Monoclinic Sn6C5Ge from first principles

This crystal was derived from Si6C5Ge (Cm; itself made from SiC by substitution) by replacing Si by Sn.

How was it computed?
We optimised the atoms and lattice with plane-wave PBE in GPAW, keeping the symmetry. For comparison we relaxed it with the machine-learned potential PET-OMat-S.

Computing times, on virtual CPUs of a shared server
Method | k-points | One run
PBE (GPAW) | 8×4×8 | 4.1 min on 8 CPUs
revTPSS (VASP) | 8×4×8 | not given
PET-OMat-S | n/a | under 1 s on 1 CPU
One run is the wall time to compute the 12-atom cell from scratch, at fixed geometry with those k-points, plus any analysis of its bands, orbitals and charges, which differs between methods.

The density of states is a broadened average over interpolated bands, and can be 20% or more from the value at the Fermi level itself. The formation energy's elemental references include diamond-cubic C.

What does the calculation predict?
Formation energy (eV/atom): PBE gives 0.762, PET-OMat-S gives 0.755
Volume per atom (Å³): PBE gives 18.23, PET-OMat-S gives 18.26
Bulk modulus (GPa): PET-OMat-S gives 94
Density of states within 0.4 eV of E_F (states/eV per atom): PBE gives 0.08

It has no band gap in PBE.

What is known of its stability?
At 0 K, PET-OMat-S finds no imaginary vibration in a supercell of 24 atoms. In PBE it is unstable against its elements.

Where are the atoms?
{"space_group": "Cm (No. 8)", "abc_angstrom": [16.292, 3.682, 7.494], "angles": [90, 103.27, 90], "sites": [["C", "2a", 0.9912, 0, 0.0072], ["C", "2a", 0.3415, 0, 0.6571], ["C", "2a", 0.6655, 0, 0.3323], ["C", "2a", 0.9975, 0, 0.4877], ["C", "2a", 0.3351, 0, 0.1798], ["Sn", "2a", 0.2744, 0, 0.8839], ["Sn", "2a", 0.5756, 0, 0.5119], ["Sn", "2a", 0.9219, 0, 0.7031], ["Sn", "2a", 0.9123, 0, 0.2149], ["Sn", "2a", 0.248, 0, 0.3741], ["Sn", "2a", 0.5719, 0, 0.0634], ["Ge", "2a", 0.6649, 0, 0.8344]]}